Relaxed structures: Si7C

One point defect at a time was put into Si7C: Si vacancy (next to 1 C); C interstitial; Cu interstitial. The perfect cell has 32 atoms. Its lattice was held, and the atoms relaxed.

Si7C (P-43m), relaxed in PBE (VASP):
{"group": "P-43m", "cell": {"a": 5.194}, "sites": [["C", "1a", 0, 0, 0], ["Si", "3c", 0, 0.5, 0.5], ["Si", "4e", 0.2245, 0.2245, 0.7755]]}

A neutral Si vacancy (next to 1 C) in Si7C (P-43m), 32-atom cell, relaxed in PBE (VASP):
{"group": "R3m", "cell": {"a": 14.692, "c": 8.997}, "sites": [["C", "3a", 0, 0, 0.2959], ["C", "9b", 0.1674, 0.3349, 0.5832], ["Si", "9b", 0.0004, 0.5002, 0.0265], ["Si", "9b", 0.0712, 0.1424, 0.907], ["Si", "9b", 0.0923, 0.1846, 0.6543], ["Si", "9b", 0.1472, 0.0736, 0.3281], ["Si", "9b", 0.169, 0.0845, 0.5851], ["Si", "18c", 0.0851, 0.4151, 0.9157], ["Si", "18c", 0.0995, 0.4154, 0.6553]]}

A neutral C interstitial in Si7C (P-43m), 32-atom cell, relaxed in PBE (VASP):
33
Lattice="-5.1944 -5.1944 -5.1944 5.1944 -5.1944 -5.1944 -5.1944 -5.1944 5.1944" pbc="T T T"
Si 1.174 -9.086 -9.083
C -0.191 -7.969 -7.966
Si -2.641 -10.353 -7.745
Si 1.477 -7.362 -7.359
Si -1.222 -8.961 -6.604
C 1.689 -6.042 -6.038
Si 0.222 -5.189 -5.186
Si 5.133 -5.242 -5.239
Si -5.233 -10.319 -5.14
Si -0.038 -10.337 -5.122
Si -2.583 -7.77 -5.125
Si 2.595 -7.478 -5.069
Si -6.417 -11.801 -3.764
Si 1.172 -8.844 -3.755
Si -1.066 -6.594 -3.767
Si 1.116 -3.682 -3.678
Si -4.023 -8.953 -3.646
Si -6.287 -6.559 -3.611
Si -7.777 -10.323 -2.573
Si -2.548 -5.176 -2.601
C -5.153 -7.742 -2.529
C 0.041 -7.726 -2.544
C -0.043 -2.539 -2.536
Si -2.599 -10.267 -2.281
Si -6.26 -8.964 -1.396
Si -1.093 -8.809 -1.361
Si -4.014 -6.568 -1.383
Si 1.18 -6.581 -1.371
Si -1.282 -3.624 -1.375
Si 1.162 -1.414 -1.411
Si -7.743 -7.798 0.022
Si -2.641 -7.748 0.039
Si -6.476 -6.573 1.573

A neutral Cu interstitial in Si7C (P-43m), 32-atom cell, relaxed in PBE (VASP):
{"group": "I-43m", "cell": {"a": 10.389}, "sites": [["C", "8c", 0.2463, 0.2463, 0.2463], ["Cu", "2a", 0, 0, 0], ["Si", "8c", 0.1423, 0.1423, 0.8577], ["Si", "12d", 0, 0.25, 0.5], ["Si", "12e", 0, 0, 0.2478], ["Si", "24g", 0.1365, 0.1365, 0.3611]]}
